Relaxed structures: RhCu7

Hydrostatic pressure was applied to RhCu7. The atoms and the lattice relaxed at each pressure.

RhCu7 (P-6m2), unstable to distortion according to a learned potential, relaxed in PBEsol (GPAW):
{"group": "P-6m2", "cell": {"a": 4.06, "c": 7.268}, "sites": [["Cu", "1d", "1/3", "2/3", 0.5], ["Cu", "1e", "2/3", "1/3", 0], ["Cu", "1f", "2/3", "1/3", 0.5], ["Cu", "2g", 0, 0, 0.3382], ["Cu", "2h", "1/3", "2/3", 0.17], ["Rh", "1a", 0, 0, 0]]}

RhCu7 (P-6m2), at 2.5 GPa, relaxed in r2SCAN (VASP):
{"group": "P-6m2", "cell": {"a": 4.045, "c": 7.242}, "sites": [["Cu", "1d", "1/3", "2/3", 0.5], ["Cu", "1e", "2/3", "1/3", 0], ["Cu", "1f", "2/3", "1/3", 0.5], ["Cu", "2g", 0, 0, 0.3386], ["Cu", "2h", "1/3", "2/3", 0.1705], ["Rh", "1a", 0, 0, 0]]}

RhCu7 (P-6m2), at 2.5 GPa, relaxed in PBEsol (GPAW):
{"group": "P-6m2", "cell": {"a": 4.039, "c": 7.226}, "sites": [["Cu", "1d", "1/3", "2/3", 0.5], ["Cu", "1e", "2/3", "1/3", 0], ["Cu", "1f", "2/3", "1/3", 0.5], ["Cu", "2g", 0, 0, 0.3381], ["Cu", "2h", "1/3", "2/3", 0.1704], ["Rh", "1a", 0, 0, 0]]}

RhCu7 (P-6m2), at 5 GPa, relaxed in r2SCAN (VASP):
{"group": "P-6m2", "cell": {"a": 4.025, "c": 7.201}, "sites": [["Cu", "1d", "1/3", "2/3", 0.5], ["Cu", "1e", "2/3", "1/3", 0], ["Cu", "1f", "2/3", "1/3", 0.5], ["Cu", "2g", 0, 0, 0.3385], ["Cu", "2h", "1/3", "2/3", 0.171], ["Rh", "1a", 0, 0, 0]]}

RhCu7 (P-6m2), at 5 GPa, relaxed in PBEsol (GPAW):
{"group": "P-6m2", "cell": {"a": 4.019, "c": 7.188}, "sites": [["Cu", "1d", "1/3", "2/3", 0.5], ["Cu", "1e", "2/3", "1/3", 0], ["Cu", "1f", "2/3", "1/3", 0.5], ["Cu", "2g", 0, 0, 0.3381], ["Cu", "2h", "1/3", "2/3", 0.1709], ["Rh", "1a", 0, 0, 0]]}

RhCu7 (P-6m2), at 7.5 GPa, relaxed in r2SCAN (VASP):
{"group": "P-6m2", "cell": {"a": 4.007, "c": 7.165}, "sites": [["Cu", "1d", "1/3", "2/3", 0.5], ["Cu", "1e", "2/3", "1/3", 0], ["Cu", "1f", "2/3", "1/3", 0.5], ["Cu", "2g", 0, 0, 0.3384], ["Cu", "2h", "1/3", "2/3", 0.1715], ["Rh", "1a", 0, 0, 0]]}

RhCu7 (P-6m2), at 7.5 GPa, relaxed in PBEsol (GPAW):
{"group": "P-6m2", "cell": {"a": 4.001, "c": 7.153}, "sites": [["Cu", "1d", "1/3", "2/3", 0.5], ["Cu", "1e", "2/3", "1/3", 0], ["Cu", "1f", "2/3", "1/3", 0.5], ["Cu", "2g", 0, 0, 0.338], ["Cu", "2h", "1/3", "2/3", 0.1712], ["Rh", "1a", 0, 0, 0]]}

RhCu7 (P-6m2), at 10 GPa, relaxed in r2SCAN (VASP):
{"group": "P-6m2", "cell": {"a": 3.99, "c": 7.131}, "sites": [["Cu", "1d", "1/3", "2/3", 0.5], ["Cu", "1e", "2/3", "1/3", 0], ["Cu", "1f", "2/3", "1/3", 0.5], ["Cu", "2g", 0, 0, 0.3384], ["Cu", "2h", "1/3", "2/3", 0.1719], ["Rh", "1a", 0, 0, 0]]}

RhCu7 (P-6m2), at 10 GPa, relaxed in PBEsol (GPAW):
{"group": "P-6m2", "cell": {"a": 3.984, "c": 7.12}, "sites": [["Cu", "1d", "1/3", "2/3", 0.5], ["Cu", "1e", "2/3", "1/3", 0], ["Cu", "1f", "2/3", "1/3", 0.5], ["Cu", "2g", 0, 0, 0.338], ["Cu", "2h", "1/3", "2/3", 0.1716], ["Rh", "1a", 0, 0, 0]]}
